Magnetic moments of MgGd2Ge2 (P4/mbm)

The starting structure is Materials Project mp-19945.

VASP relaxed the atoms and the lattice in PBE+U, with PBE PAW potentials (Mg, Ge_d, Gd), a 520 eV cutoff, Gaussian smearing of 0.1 eV, U = 6 eV on Gd f and 4×4×3 k-points along the computed cell's own vectors. The spins are collinear and spin–orbit coupling is left out, so no moment has an orbital part. An atom's moment is the part within a sphere round it, so the atoms' moments needn't add up to the cell's. In a test, a search of spin orders like the one below ended with antiparallel spins for three in four known antiferromagnets, and with parallel ones for seven in eight ferromagnets.

Computing times, on virtual CPUs of a shared server
Method | k-points | Work | Runs | Total CPU time
PBE+U (VASP) | 4×4×3 | 1 cell of 20 atoms, relaxed | 10 | 23 h
A total includes any relaxation, mostly from another method's geometry, and further runs for band edges, spin states, other properties or references, whose cells and meshes can differ.

The PBE+U formation energy is against the pure elements, each relaxed by the same method, and has no fitted corrections. In a test on known compounds, such values lay typically 0.05 eV per atom from measured enthalpies, and over 0.18 in one case of ten. It doesn't show whether the crystal is stable against other compounds.

Net spin moment of the 20-atom cell: PBE+U gives 0.00 μB
Formation energy: PBE+U gives −0.749 eV/atom
Volume: PBE+U gives 23.26 Å³ per atom

In PBE+U the state given has antiparallel spins that cancel, and no gap or one of under 0.1 eV. Its spins started with sizes of 7 μB on Gd. The cell was doubled to hold this order. The crystal was first relaxed from a start with parallel spins, and two other patterns of signs were then tried at that geometry. The lower lay 10 meV per atom of Gd below the first state, so it was relaxed in its turn and is the one given. The first had parallel spins, with a net moment of 56.84 μB for this cell. An order that wasn't tried may lie lower. The relaxation kept the symmetry of the atoms and their starting spins. Any distortions of under 0.02 Å were then averaged out.

The crystal is tetragonal (P4/mbm). Its 20-atom cell in JSON:
{"lattice_angstrom": [[7.3416, 0.0, 0.0], [0.0, 7.3416, 0.0], [0.0, 0.0, 8.6296]], "species": ["Mg", "Mg", "Mg", "Mg", "Ge", "Ge", "Ge", "Ge", "Ge", "Ge", "Ge", "Ge", "Gd", "Gd", "Gd", "Gd", "Gd", "Gd", "Gd", "Gd"], "fractional": [[0.5, 0.5, 0.25], [0.0, 0.0, 0.25], [0.5, 0.5, 0.75], [0.0, 0.0, 0.75], [0.877, 0.377, 0.25], [0.623, 0.877, 0.25], [0.123, 0.623, 0.25], [0.377, 0.123, 0.25], [0.877, 0.377, 0.75], [0.623, 0.877, 0.75], [0.123, 0.623, 0.75], [0.377, 0.123, 0.75], [0.8228, 0.6772, 0.0], [0.3228, 0.8228, 0.0], [0.6772, 0.1772, 0.0], [0.1772, 0.3228, 0.0], [0.8228, 0.6772, 0.5], [0.3228, 0.8228, 0.5], [0.6772, 0.1772, 0.5], [0.1772, 0.3228, 0.5]]}

Spin moments in μB, in the same order of atoms:
PBE+U: 0.00 0.00 0.00 0.00 0.00 0.00 0.00 0.00 0.00 0.00 0.00 0.00 6.94 −6.94 −6.94 6.94 −6.94 6.94 6.94 −6.94

The measured lattice constant a is 7.29 Å (quoted by Menouer et al., 2021; one of 2 reports), while PBE+U gives 7.342 Å. The measured lattice constant c is 4.28 Å (quoted by Menouer et al., 2021; one of 2 reports), while PBE+U gives 4.315 Å.